Relaxed structures: SiO2

In SiO2, every Si atom was replaced by Ti, Ge or Sn. Each began in the structure of SiO2, and the atoms and the lattice relaxed within its symmetry.

SiO2 (P63/mmc), unstable to distortion according to a learned potential, relaxed in r2SCAN (VASP):
{"group": "P6_3/mmc", "cell": {"a": 5.236, "c": 8.541}, "sites": [["O", "2c", "1/3", "2/3", 0.25], ["O", "6g", 0, 0.5, 0], ["Si", "4f", "1/3", "2/3", 0.0624]]}

GeO2 (P63/mmc), unstable to distortion according to a learned potential, relaxed in r2SCAN (VASP):
{"group": "P6_3/mmc", "cell": {"a": 5.606, "c": 9.157}, "sites": [["Ge", "4f", "1/3", "2/3", 0.0626], ["O", "2c", "1/3", "2/3", 0.25], ["O", "6g", 0, 0.5, 0]]}

SnO2 (P63/mmc), unstable to distortion according to a learned potential, relaxed in r2SCAN (VASP):
{"group": "P6_3/mmc", "cell": {"a": 6.253, "c": 10.202}, "sites": [["O", "2c", "1/3", "2/3", 0.25], ["O", "6g", 0, 0.5, 0], ["Sn", "4f", "1/3", "2/3", 0.0624]]}
